Relaxed structures: ZrGeO4

In ZrGeO4, a fraction x of the Ge atoms was replaced by Si. Every composition used one cell of 12 atoms with 2 of these sites, and the atoms and the lattice relaxed.

ZrGeO4 (I41/a), relaxed in r2SCAN (VASP):
{"group": "I4_1/a", "origin": 2, "cell": {"a": 4.89, "c": 10.596}, "sites": [["Ge", "4a", 0, 0.25, 0.125], ["O", "16f", 0.174, 0.4828, 0.7926], ["Zr", "4b", 0, 0.25, 0.625]]}

ZrGeO4 (I41/a), relaxed in PBE (CP2K):
{"group": "I4_1/a", "origin": 2, "cell": {"a": 4.924, "c": 10.743}, "sites": [["Ge", "4a", 0, 0.25, 0.125], ["O", "16f", 0.1751, 0.4826, 0.7929], ["Zr", "4b", 0, 0.25, 0.625]]}

Zr2SiGeO8 (I-4), relaxed in PBE (CP2K):
{"group": "I-4", "cell": {"a": 4.852, "c": 10.705}, "sites": [["Ge", "2a", 0, 0, 0], ["O", "8g", 0.166, 0.2505, 0.6722], ["O", "8g", 0.1683, 0.7235, 0.081], ["Si", "2d", 0, 0.5, 0.75], ["Zr", "2b", 0, 0, 0.5], ["Zr", "2c", 0, 0.5, 0.25]]}

ZrSiO4 (I41/a), relaxed in PBE (CP2K):
{"group": "I4_1/a", "origin": 2, "cell": {"a": 4.777, "c": 10.66}, "sites": [["O", "16f", 0.1585, 0.491, 0.7978], ["Si", "4a", 0, 0.25, 0.125], ["Zr", "4b", 0, 0.25, 0.625]]}
